Relaxed structures: Pd

Superlattices of Pd and Rh were built with (110) interfaces. Each has n planes of Pd and then n of Rh, and n was varied. Each stands free: its atoms and lattice relaxed, so the two kinds of layer share one in-plane lattice. The two pure crystals are given unstrained, in the same structure.

PdRh (P4/mmm), 1 + 1 superlattice, relaxed in PBE (VASP):
{"group": "P4/mmm", "cell": {"a": 2.752, "c": 3.869}, "sites": [["Pd", "1d", 0.5, 0.5, 0.5], ["Rh", "1a", 0, 0, 0]]}

PdRh (P4/mmm), 1 + 1 superlattice, relaxed in LDA (Quantum ESPRESSO):
{"group": "P4/mmm", "cell": {"a": 2.692, "c": 3.796}, "sites": [["Pd", "1d", 0.5, 0.5, 0.5], ["Rh", "1a", 0, 0, 0]]}

PdRh (P4/mmm), 1 + 1 superlattice, relaxed in r2SCAN+rVV10 (VASP):
{"group": "P4/mmm", "cell": {"a": 2.73, "c": 3.82}, "sites": [["Pd", "1d", 0.5, 0.5, 0.5], ["Rh", "1a", 0, 0, 0]]}

PdRh (Pmmn), 2 + 2 superlattice, relaxed in PBE (VASP):
{"group": "Pmmn", "origin": 2, "cell": {"a": 2.753, "b": 3.854, "c": 5.525}, "sites": [["Pd", "2a", 0.25, 0.25, 0.6276], ["Rh", "2a", 0.25, 0.25, 0.1148]]}

PdRh (Pmmn), 2 + 2 superlattice, relaxed in LDA (Quantum ESPRESSO):
{"group": "Pmmn", "origin": 2, "cell": {"a": 2.692, "b": 3.781, "c": 5.402}, "sites": [["Pd", "2a", 0.25, 0.25, 0.6272], ["Rh", "2a", 0.25, 0.25, 0.1161]]}

PdRh (Pmmm), 3 + 3 superlattice, relaxed in PBE (VASP):
{"group": "Pmmm", "cell": {"a": 2.742, "b": 3.866, "c": 8.295}, "sites": [["Pd", "1c", 0, 0, 0.5], ["Pd", "2t", 0.5, 0.5, 0.3284], ["Rh", "1f", 0.5, 0.5, 0], ["Rh", "2q", 0, 0, 0.1587]]}

PdRh (Pmmm), 3 + 3 superlattice, relaxed in LDA (Quantum ESPRESSO):
{"group": "Pmmm", "cell": {"a": 2.685, "b": 3.789, "c": 8.104}, "sites": [["Pd", "1c", 0, 0, 0.5], ["Pd", "2t", 0.5, 0.5, 0.3291], ["Rh", "1f", 0.5, 0.5, 0], ["Rh", "2q", 0, 0, 0.16]]}
